Computed properties of Sn2GePb2 (R3m)

This crystal was built from Sn2GeSi2 (R3m; itself made from Si by substitution) by replacing Si by Pb.

How was it computed?
Structure relaxed by PBE in the program VASP. Relaxed separately: the machine-learned potential MACE-MPA-0.

Computing times, on virtual CPUs of a shared server
Method | k-points | One run
PBE (VASP) | 7×7×7 | 3.8 min on 16 CPUs
TPSS (VASP) | 7×7×7 | 29 min on 2 CPUs
MACE-MPA-0 | n/a | under 1 s on 1 CPU
One run is the wall time to compute the 10-atom cell from scratch, at fixed geometry with those k-points, plus any analysis of its bands, orbitals and charges, which differs between methods.

A machine-learned potential finds that this structure, once disturbed, distorts and gains at least 11 meV per atom. The density of states is a broadened average over interpolated bands, and can be 20% or more from the value at the Fermi level itself.

Where are the atoms?
The crystal is trigonal (R3m). Its primitive cell in extended XYZ format, in Å:
10
Lattice="-4.6854 0 0 2.3427 -4.0577 0 2.3427 1.3526 19.3844" pbc="T T T"
Pb 0 0 5.945
Pb 0 0 14.753
Pb 0 -2.705 13.441
Pb 2.343 -1.353 18.383
Ge -2.343 -1.353 6.797
Ge 0 0 17.517
Sn 0 0 2.958
Sn 0 -2.705 1.99
Sn 0 -2.705 10.489
Sn -2.343 -1.353 9.496

What does the calculation predict?
Formation energy (eV/atom): PBE gives 0.163, MACE-MPA-0 gives 0.168
Volume per atom (Å³): PBE gives 36.85, MACE-MPA-0 gives 35.65
Bulk modulus (GPa): MACE-MPA-0 gives 32
Density of states at E_F (states/eV per atom): PBE gives 0.21

It has no band gap in PBE, and the states at the Fermi level are mainly Pb p and Sn p.

What is known of its stability?
At 0 K, MACE-MPA-0 finds no imaginary vibration in a supercell of 40 atoms. In PBE it is unstable against its elements.